Relaxed structures: SiV2MoO10

Sheets with different numbers of (001) layers were taken from layered SiV2MoO10, stacked as in the bulk. Indices refer to the conventional cell of the ordered crystal (P-4). Each sheet stands free in vacuum, and its atoms and in-plane lattice relaxed.

A sheet of SiV2MoO10 (P-4), 1 layer, relaxed in PBE+D3(BJ) (VASP):
14
Lattice="6.1719 0 0 0 6.1719 0 0 0 18.9513" pbc="T T F"
O 0 3.086 6.434
V 0 3.086 8.016
O 1.814 2.555 8.381
O 4.358 3.617 8.381
O 5.797 1.358 8.595
O 0.374 4.813 8.595
Si 0 0 9.476
Mo 3.086 3.086 9.476
O 1.358 0.374 10.356
O 4.813 5.797 10.356
O 3.617 1.814 10.57
O 2.555 4.358 10.57
V 3.086 0 10.935
O 3.086 0 12.517

A sheet of SiV2MoO10 (P-4), 2 layers, relaxed in PBE+D3(BJ) (VASP):
28
Lattice="6.2332 0 0 0 6.2332 0 0 0 23.3908" pbc="T T F"
O 0 3.117 6.416
V 0 3.117 7.997
O 1.833 2.622 8.316
O 4.4 3.611 8.316
O 5.893 1.36 8.515
O 0.34 4.874 8.515
Si 0 0 9.398
Mo 3.117 3.117 9.406
O 1.385 0.323 10.273
O 4.849 5.911 10.273
O 3.582 1.814 10.495
O 2.652 4.419 10.495
V 3.117 0 10.84
O 0 3.117 10.95
O 3.117 0 12.441
V 0 3.117 12.551
O 1.814 2.652 12.895
O 4.419 3.582 12.895
O 5.911 1.385 13.117
O 0.323 4.849 13.117
Si 0 0 13.993
Mo 3.117 3.117 13.985
O 1.36 0.34 14.876
O 4.874 5.893 14.876
O 3.611 1.833 15.074
O 2.622 4.4 15.074
V 3.117 0 15.394
O 3.117 0 16.975
